Trigonal Cd4Zn4S5Se3 from first principles

This crystal was built from Mg4Zn4S5Se3 (R3m; itself made from ZnS by substitution) by replacing Mg by Cd.

How was it computed?
The DFT code relaxed the cell in r2SCAN, with the DFT code's soft PAW datasets, plane waves to 500 eV, Gaussian smearing of 0.02 eV. That geometry also served for the hybrid HSE06. A copy was also relaxed with PBEsol.

Computing times, on virtual CPUs of a shared AMD EPYC server
Method | k-points | One run
r2SCAN | 7×7×7 | 3.4 min on 2 CPUs
PBEsol | 7×7×7 | 3.9 min on 1 CPU
HSE06 | 4×4×4 | 79 s on 6 CPUs
HISS | 4×4×4 | 74 s on 6 CPUs
One run is the wall time to compute the 16-atom cell from scratch, at fixed geometry with those k-points, plus any analysis of its bands, orbitals and charges, which differs between methods.

The formation energy's elemental references include the S8 molecule.

What does the calculation predict?
Band gap (eV): r2SCAN gives 1.19, HSE06 gives 1.71, PBEsol gives 0.66
Formation energy (eV/atom): r2SCAN gives −0.829, PBEsol gives −0.654
Volume per atom (Å³): r2SCAN gives 23.58, PBEsol gives 23.05
Bulk modulus (GPa): PBEsol gives 63

In r2SCAN the gap is direct; the valence edge is mainly Se p; the conduction edge is mainly Cd s, Zn s and S s.

What is known of its stability?
At 0 K, r2SCAN finds no imaginary vibration at the zone centre.

Where are the atoms?
The crystal is trigonal (R3m). Its primitive cell in POSCAR format:
Cd4Zn4S5Se3
1.0
2.0161 3.4919 0
-2.0161 3.4919 0
0 -2.3279 26.7952
Cd S Zn Se
4 5 4 3
Direct
0.413 0.413 0.2391
0.123 0.123 0.3689
0.2505 0.2505 0.7516
0.5033 0.5033 0.5098
0.8484 0.8484 0.5452
0.0916 0.0916 0.2749
0.2191 0.2191 0.6572
0.6743 0.6743 0.023
0.97 0.97 0.91
0.7033 0.7033 0.1099
0.9991 0.9991 0.9972
0.8773 0.8773 0.6319
0.6284 0.6284 0.8851
0.3802 0.3802 0.1405
0.4706 0.4706 0.4117
0.598 0.598 0.794